Relaxed structures: Pb3Zr2TiO9

In Pb3Zr2TiO9, every Ti atom was replaced by Sn or Hf. Each began in the structure of Pb3Zr2TiO9, and the atoms and the lattice relaxed within its symmetry.

Pb3Zr2TiO9 (P3m1), relaxed in HSE06:
{"group": "P3m1", "cell": {"a": 5.773, "c": 7.194}, "sites": [["O", "3d", 0.0143, 0.5072, 0.7395], ["O", "3d", 0.1561, 0.3122, 0.3982], ["O", "3d", 0.3332, 0.1666, 0.0809], ["Pb", "1a", 0, 0, 0.6506], ["Pb", "1b", "1/3", "2/3", 0.9967], ["Pb", "1c", "2/3", "1/3", 0.3314], ["Ti", "1a", 0, 0, 0.2038], ["Zr", "1b", "1/3", "2/3", 0.5339], ["Zr", "1c", "2/3", "1/3", 0.8783]]}

Pb3Zr2SnO9 (P3m1), relaxed in PBEsol:
{"group": "P3m1", "cell": {"a": 5.834, "c": 7.258}, "sites": [["O", "3d", 0.0159, 0.5079, 0.7375], ["O", "3d", 0.1578, 0.3156, 0.4034], ["O", "3d", 0.3475, 0.1738, 0.0733], ["Pb", "1a", 0, 0, 0.662], ["Pb", "1b", "1/3", "2/3", 0.9939], ["Pb", "1c", "2/3", "1/3", 0.3228], ["Sn", "1a", 0, 0, 0.2139], ["Zr", "1b", "1/3", "2/3", 0.5398], ["Zr", "1c", "2/3", "1/3", 0.8757]]}

Pb3Zr2SnO9 (P3m1), relaxed in r2SCAN:
{"group": "P3m1", "cell": {"a": 5.857, "c": 7.275}, "sites": [["O", "3d", 0.0162, 0.5081, 0.7382], ["O", "3d", 0.1573, 0.3146, 0.4035], ["O", "3d", 0.3467, 0.1734, 0.0747], ["Pb", "1a", 0, 0, 0.6602], ["Pb", "1b", "1/3", "2/3", 0.9925], ["Pb", "1c", "2/3", "1/3", 0.321], ["Sn", "1a", 0, 0, 0.2139], ["Zr", "1b", "1/3", "2/3", 0.5388], ["Zr", "1c", "2/3", "1/3", 0.8754]]}

Pb3Zr2HfO9 (P3m1), relaxed in HSE06:
{"group": "P3m1", "cell": {"a": 5.877, "c": 7.315}, "sites": [["Hf", "1a", 0, 0, 0.2085], ["O", "3d", 0.0168, 0.5084, 0.7413], ["O", "3d", 0.1579, 0.3158, 0.4076], ["O", "3d", 0.3491, 0.1746, 0.0753], ["Pb", "1a", 0, 0, 0.6527], ["Pb", "1b", "1/3", "2/3", 0.9851], ["Pb", "1c", "2/3", "1/3", 0.3178], ["Zr", "1b", "1/3", "2/3", 0.5397], ["Zr", "1c", "2/3", "1/3", 0.8742]]}

Pb3Zr2SnO9 (P3m1), held on the lattice of Pb3Zr2TiO9, relaxed in HSE06:
{"group": "P3m1", "cell": {"a": 5.773, "c": 7.194}, "sites": [["O", "3d", 0.0165, 0.5083, 0.7373], ["O", "3d", 0.1573, 0.3146, 0.4023], ["O", "3d", 0.3468, 0.1734, 0.0733], ["Pb", "1a", 0, 0, 0.6635], ["Pb", "1b", "1/3", "2/3", 0.9956], ["Pb", "1c", "2/3", "1/3", 0.3245], ["Sn", "1a", 0, 0, 0.2135], ["Zr", "1b", "1/3", "2/3", 0.539], ["Zr", "1c", "2/3", "1/3", 0.8761]]}

Pb3Zr2SnO9 (P3m1), held on the lattice of Pb3Zr2TiO9, relaxed in PBEsol:
{"group": "P3m1", "cell": {"a": 5.757, "c": 7.164}, "sites": [["O", "3d", 0.0166, 0.5083, 0.7358], ["O", "3d", 0.1576, 0.3151, 0.4013], ["O", "3d", 0.3473, 0.1736, 0.0713], ["Pb", "1a", 0, 0, 0.6688], ["Pb", "1b", "1/3", "2/3", 0], ["Pb", "1c", "2/3", "1/3", 0.3291], ["Sn", "1a", 0, 0, 0.2131], ["Zr", "1b", "1/3", "2/3", 0.5388], ["Zr", "1c", "2/3", "1/3", 0.8756]]}

Pb3Zr2SnO9 (P3m1), held on the lattice of Pb3Zr2TiO9, relaxed in r2SCAN:
{"group": "P3m1", "cell": {"a": 5.787, "c": 7.202}, "sites": [["O", "3d", 0.0166, 0.5083, 0.7367], ["O", "3d", 0.1572, 0.3143, 0.4016], ["O", "3d", 0.3465, 0.1732, 0.073], ["Pb", "1a", 0, 0, 0.6657], ["Pb", "1b", "1/3", "2/3", 0.9975], ["Pb", "1c", "2/3", "1/3", 0.3262], ["Sn", "1a", 0, 0, 0.2135], ["Zr", "1b", "1/3", "2/3", 0.5383], ["Zr", "1c", "2/3", "1/3", 0.8757]]}
